Relaxed structures: Ba8Bi2AsP

In Ba8Bi2AsP, every Bi atom was replaced by Sb or Pb. Each began in the structure of Ba8Bi2AsP, and the atoms and the lattice relaxed within its symmetry.

Ba8Bi2AsP (Amm2), unstable to distortion according to a learned potential, relaxed in PBE (VASP):
{"group": "Amm2", "cell": {"a": 7.444, "b": 7.375, "c": 18.553}, "sites": [["As", "2a", 0, 0, 0.6206], ["Ba", "2a", 0, 0, 0.0754], ["Ba", "2a", 0, 0, 0.4381], ["Ba", "2b", 0.5, 0, 0.5582], ["Ba", "2b", 0.5, 0, 0.9254], ["Ba", "8f", 0.2518, 0.2489, 0.2513], ["Bi", "2a", 0, 0, 0.8879], ["Bi", "2b", 0.5, 0, 0.1124], ["P", "2b", 0.5, 0, 0.3769]]}
